Computed properties of TaWRu3Co3 (P4mm)

TaWRu3Co3 was built from TaNbRu3Co3 (P4mm; itself made from TaRu3 by substitution) by replacing Nb by Ti, then replacing Ti by W.

We optimised the atoms and lattice with plane-wave r2SCAN in VASP, keeping the symmetry. We then ran LDA (GPAW) on the result. For comparison we relaxed it with PBEsol (VASP) and the machine-learned potential MACE-MPA-0.

Computing times, on virtual CPUs of a shared Intel Xeon server
Method | k-points | One run
r2SCAN (VASP) | 10×10×5 | not given
r2SCAN (GPAW) | 10×10×5 | 3.1 min on 8 CPUs
PBEsol (VASP) | 10×10×5 | not given
LDA (GPAW) | 10×10×5 | 5 min on 2 CPUs
SCAN (VASP) | 10×10×5 | not given
MACE-MPA-0 | n/a | under 1 s on 1 CPU
One run is the wall time to compute the 8-atom cell from scratch, at fixed geometry with those k-points, plus any analysis of its bands, orbitals and charges, which differs between methods.

The properties listed below are for a state with no moment on Co. The density of states is a broadened average over interpolated bands, and can be 20% or more from the value at the Fermi level itself.

The crystal is tetragonal, P4mm (No. 99), with a = 3.742 Å, c = 7.427 Å. Its sites are Co 1a (0, 0, 0.739), 2c (0, 1/2, 0.501); W 1b (1/2, 1/2, 0.258); Ru 1a (0, 0, 0.267), 2c (0, 1/2, 0.998); Ta 1b (1/2, 1/2, 0.737).

Method | Formation energy (eV/atom) | Volume per atom (Å³) | Bulk modulus (GPa) | Density of states at E_F (states/eV per atom)
r2SCAN | −0.011 | 13.00 | n/a | 0.78
PBEsol | −0.119 | 12.81 | n/a | 0.89
MACE-MPA-0 | −0.087 | 13.44 | 273 | n/a
LDA | n/a | n/a | n/a | 0.91

It has no band gap in r2SCAN, and the states at the Fermi level are mainly Co d and Ru d.

At 0 K, MACE-MPA-0 finds no imaginary vibration in a supercell of 32 atoms.